Ga5AlPAs5 (P3m1)

The starting structure is that of GaAs (P6_3mc), with 1/6 of the As replaced by P and 1/6 of the Ga replaced by Al in one ordered arrangement.

How was it computed?
VASP relaxed the cell in PBE, with PBE PAW potentials (Al, P, Ga_d, As), a 450 eV cutoff, Gaussian smearing of 0.02 eV. That geometry also served for the hybrid HSE06@PBE (GPAW). A copy was also relaxed with the machine-learned potential SevenNet-0.

Computing times, on virtual CPUs of a shared server
Method | k-points | One run
PBE (VASP) | 7×7×1 | not given
HSE06@PBE (GPAW) | 4×4×1 | 1.7 min on 2 CPUs
SevenNet-0 | n/a | under 1 s on 1 CPU
One run is the wall time to compute the 12-atom cell from scratch, at fixed geometry with those k-points, plus any analysis of its bands, orbitals and charges, which differs between methods.

The formation energy's elemental references include orthorhombic P.

Where are the atoms?
data_Ga5AlPAs5
_symmetry_space_group_name_H-M 'P3m1'
_symmetry_Int_Tables_number 156
_cell_length_a 4.021
_cell_length_b 4.021
_cell_length_c 19.883
_cell_angle_alpha 90
_cell_angle_beta 90
_cell_angle_gamma 120
loop_
_atom_site_label
_atom_site_fract_x
_atom_site_fract_y
_atom_site_fract_z
Al1 0.3333 0.6667 0.5004
P1 0.3333 0.6667 0.9581
Ga1 0 0 0.3329
Ga2 0.3333 0.6667 0.1645
Ga3 0 0 0.669
Ga4 0 0 0.9959
Ga5 0.3333 0.6667 0.8374
As1 0 0 0.1216
As2 0.3333 0.6667 0.2899
As3 0 0 0.4584
As4 0.3333 0.6667 0.6257
As5 0 0 0.7942

What does the calculation predict?
Band gap (eV): PBE gives 0.49, HSE06@PBE gives 1.21
Formation energy (eV/atom): PBE gives −0.364, SevenNet-0 gives −0.383
Volume per atom (Å³): PBE gives 23.20, SevenNet-0 gives 23.24
Bulk modulus (GPa): PBE gives 64, SevenNet-0 gives 63

In PBE the gap is direct; the valence edge is mainly As p; the conduction edge is mainly Ga s and As s.

What is known of its stability?
At 0 K, SevenNet-0 finds no imaginary vibration in a supercell of 48 atoms.